Crystal record: Mo3VS2Se6 (Pm)

The starting structure is that of MoSe2 (P6_3/mmc), with 1/4 of the Mo replaced by V and 1/4 of the Se replaced by S in one ordered arrangement.

How was it computed?
VASP relaxed the cell in r2SCAN+D3(BJ), with PBE PAW potentials (S, V_sv, Se, Mo_sv), a 500 eV cutoff, Gaussian smearing of 0.1 eV.

Computing times, on virtual CPUs of a shared AMD EPYC server
Method | k-points | One run
r2SCAN+D3(BJ) (VASP) | 6×10×3 | not given
r2SCAN+D3(BJ) (GPAW) | 6×10×3 | 7.4 min on 8 CPUs
mBEEF (VASP) | 6×10×3 | not given
PBEsol+DMFT (w2dynamics) | 10×6×4 | not given
One run is the wall time to compute the 12-atom cell from scratch, at fixed geometry with those k-points, plus any analysis of its bands, orbitals and charges, which differs between methods. DMFT's k-points and times are for primitive cells, which can have fewer atoms, and one run covers its bands and all the iterations of its loop.

The formation energy's elemental references include the S8 molecule. The density of states is a broadened average over interpolated bands, and can be 20% or more from the value at the Fermi level itself.

Where are the atoms?
data_Mo3VS2Se6
_symmetry_space_group_name_H-M 'Pm'
_symmetry_Int_Tables_number 6
_cell_length_a 5.668
_cell_length_b 3.269
_cell_length_c 12.69
_cell_angle_alpha 90
_cell_angle_beta 90.03
_cell_angle_gamma 90
loop_
_atom_site_label
_atom_site_fract_x
_atom_site_fract_y
_atom_site_fract_z
S1 0.8318 0.5 0.6237
S2 0.3323 0 0.6236
V1 0.838 0.5 0.2532
Se1 0.8321 0.5 0.8748
Se2 0.6741 0 0.3787
Se3 0.6737 0 0.1272
Se4 0.3325 0 0.8748
Se5 0.1622 0.5 0.3831
Se6 0.1619 0.5 0.1231
Mo1 0.6655 0 0.7423
Mo2 0.1654 0.5 0.7423
Mo3 0.3306 0 0.2531

What does the calculation predict?
Method | Formation energy (eV/atom) | Volume per atom (Å³) | Density of states within 0.4 eV of E_F (states/eV per atom)
r2SCAN+D3(BJ) | −0.818 | 19.59 | 0.29

It has no band gap in r2SCAN+D3(BJ), and the states at the Fermi level are mainly V d and Mo d. The hybrid HSE06+D3(BJ) in the program VASP has no result, as it failed a test of convergence. The tight-binding model GFN1-xTB has no result, as it relaxes the parent to another structure. Dynamical mean-field theory (PBEsol+DMFT in w2dynamics; U = 3.2 eV and J = 0.53 eV on Mo d; U = 4.9 eV and J = 0.64 eV on V d; a static U of 3 eV on S p and 3 eV on Se p) describes the paramagnet at 600 K. Such results depend on U and J, and some true Mott insulators stay metals. The paramagnet is a Fermi liquid. It has a mass enhancement of 1.3 and no large unscreened d moment.